Relaxed structures: CoNiCu2

Superlattices of CoNiCu2 and CoPtCu2 were built with (001) interfaces. Each has n planes of Ni and then n of Pt, and n was varied. Each stands free: its atoms and lattice relaxed, so the two kinds of layer share one in-plane lattice. The two pure crystals are given unstrained, in the same structure.

CoNiCu2 (P4mm), spin-polarized, relaxed in PBE (VASP):
{"group": "P4mm", "cell": {"a": 2.52, "c": 7.191}, "sites": [["Co", "1b", 0.5, 0.5, 0.2404], ["Cu", "1a", 0, 0, 0.4967], ["Cu", "1b", 0.5, 0.5, 0.755], ["Ni", "1a", 0, 0, 0.0079]]}

Co2NiPtCu4 (P4mm), 2 + 2 superlattice, spin-polarized, relaxed in PBE (VASP):
{"group": "P4mm", "cell": {"a": 2.626, "c": 28.181}, "sites": [["Co", "1b", 0.5, 0.5, 0.0623], ["Co", "1b", 0.5, 0.5, 0.3215], ["Co", "1b", 0.5, 0.5, 0.5625], ["Co", "1b", 0.5, 0.5, 0.8032], ["Cu", "1a", 0, 0, 0.1242], ["Cu", "1a", 0, 0, 0.3836], ["Cu", "1a", 0, 0, 0.6243], ["Cu", "1a", 0, 0, 0.8649], ["Cu", "1b", 0.5, 0.5, 0.1865], ["Cu", "1b", 0.5, 0.5, 0.4456], ["Cu", "1b", 0.5, 0.5, 0.6864], ["Cu", "1b", 0.5, 0.5, 0.9273], ["Ni", "1a", 0, 0, 0.5066], ["Ni", "1a", 0, 0, 0.7475], ["Pt", "1a", 0, 0, 0.2563], ["Pt", "1a", 0, 0, 0.9972]]}

CoPtCu2 (P4mm), spin-polarized, relaxed in PBE (VASP):
{"group": "P4mm", "cell": {"a": 2.695, "c": 7.034}, "sites": [["Co", "1b", 0.5, 0.5, 0.2594], ["Cu", "1a", 0, 0, 0.4979], ["Cu", "1b", 0.5, 0.5, 0.7361], ["Pt", "1a", 0, 0, 0.0066]]}
